Ti2SiN (R3m)

This crystal was built from Ti2AlN (R3m) by replacing Al by Si.

How was it computed?
r2SCAN: meta-GGA DFT (our DFT code), gave the structure
PBEsol: plane-wave DFT (our DFT code), relaxed for itself

Computing times, on virtual CPUs of a shared AMD EPYC server
Method | k-points | One run
r2SCAN (our DFT code) | 13×13×13 | 46 s on 1 CPU
PBEsol (our DFT code) | 13×13×13 | 31 s on 1 CPU
MVS (VASP) | 13×13×13 | not given
rSCAN (VASP) | 13×13×13 | not given
HSE06 (our DFT code) | 11×11×11 | 32 s on 6 CPUs
HISS (our DFT code) | 11×11×11 | 34 s on 6 CPUs
RPA@r2SCAN (VASP) | n/a | not given
One run is the wall time to compute the 4-atom cell from scratch, at fixed geometry with those k-points, plus any analysis of its bands, orbitals and charges, which differs between methods. The RPA's time for a cell covers about twenty starts of its program, on the primitive cell and several k-meshes, which count as one run.

The plasma energy is the unscreened one, from the bands' slopes on the Fermi surface, which was sampled on a fine grid of its own, and not on the k-mesh. It is not the plasmon's energy, which is shifted by transitions between bands. Among metals that have been measured, Drude fits to optical data mostly come within 10% of such values for simple and noble metals. They are up to about 40% lower for transition metals and their compounds, and lower still for strongly correlated ones. The mean over directions is a root mean square, and can be far from the value in any one direction: here the values in the basal plane and along c differ by a factor of up to 2.9. The resistivity is only the part that phonons cause in a perfect, ordered crystal, by the Boltzmann equation with harmonic phonons and no thermal expansion. In tests, half of 74 compounds measured 1.1 to 2 times r2SCAN's value, or 1.2 to 2.1 times PBEsol's, in part from their defects. A quarter measured more, carbides often several times as much, and a few about a third less than was computed. The mean over directions is the inverse of the mean conductivity, and is near a polycrystal's value.

What does the calculation predict?
Method | Formation energy (eV/atom) | Volume per atom (Å³) | Resistivity from phonons at 300 K (mean over directions), in μΩ cm | Drude plasma energy (mean over directions), in eV
r2SCAN | −1.291 | 12.24 | 11.8 | 4.81
PBEsol | −1.349 | 12.02 | 10.9 | 4.79

It has no band gap in r2SCAN, and the states at the Fermi level are mainly Ti d. It has none in HSE06 or HISS either.

What is known of its stability?
At 0 K, r2SCAN finds no imaginary vibration in a supercell of 500 atoms, though the machine-learned potential SevenNet-l3i5 finds it unstable, with imaginary vibration in a supercell of 16 atoms (down to 93i cm⁻¹). The RPA's numerical error is about 5 meV per atom in a crystal with a clear gap and 15 in one without, or at times three times that, so it doesn't resolve smaller differences. In RPA@r2SCAN (VASP), at the r2SCAN geometry, this crystal's formation energy from the elements is −1.169 eV/atom.

Where are the atoms?
The crystal is trigonal (R3m). Its primitive cell in POSCAR format:
Ti2SiN
1.0
1.4786 2.561 0
-1.4786 2.561 0
0 -1.7073 6.4638
N Si Ti
1 1 2
Direct
0.3893 0.3893 0.1678
0.5581 0.5581 0.6744
0.995 0.995 0.9849
0.7853 0.7853 0.356